Relaxed structures: Lu4NO3

In Lu4NO3, a fraction x of the N atoms was replaced by C. Every composition used one cell of 16 atoms with 2 of these sites, and the atoms and the lattice relaxed.

Lu8CNO6 (Fm-3m), relaxed in PBEsol:
{"group": "Fm-3m", "cell": {"a": 9.354}, "sites": [["C", "4b", 0, 0, 0.5], ["Lu", "8c", 0.25, 0.25, 0.25], ["Lu", "24e", 0, 0, 0.2503], ["N", "4a", 0, 0, 0], ["O", "24d", 0, 0.25, 0.25]]}

Lu8CNO6 (Fm-3m), relaxed in HSE06:
{"group": "Fm-3m", "cell": {"a": 9.445}, "sites": [["C", "4b", 0, 0, 0.5], ["Lu", "8c", 0.25, 0.25, 0.25], ["Lu", "24e", 0, 0, 0.2507], ["N", "4a", 0, 0, 0], ["O", "24d", 0, 0.25, 0.25]]}

Lu4CO3 (Pm-3m), relaxed in r2SCAN:
{"group": "Pm-3m", "cell": {"a": 4.726}, "sites": [["C", "1b", 0.5, 0.5, 0.5], ["Lu", "1a", 0, 0, 0], ["Lu", "3c", 0, 0.5, 0.5], ["O", "3d", 0, 0, 0.5]]}

Lu4CO3 (Pm-3m), relaxed in PBEsol:
{"group": "Pm-3m", "cell": {"a": 4.695}, "sites": [["C", "1b", 0.5, 0.5, 0.5], ["Lu", "1a", 0, 0, 0], ["Lu", "3c", 0, 0.5, 0.5], ["O", "3d", 0, 0, 0.5]]}

Lu4CO3 (Pm-3m), relaxed in HSE06:
{"group": "Pm-3m", "cell": {"a": 4.744}, "sites": [["C", "1b", 0.5, 0.5, 0.5], ["Lu", "1a", 0, 0, 0], ["Lu", "3c", 0, 0.5, 0.5], ["O", "3d", 0, 0, 0.5]]}
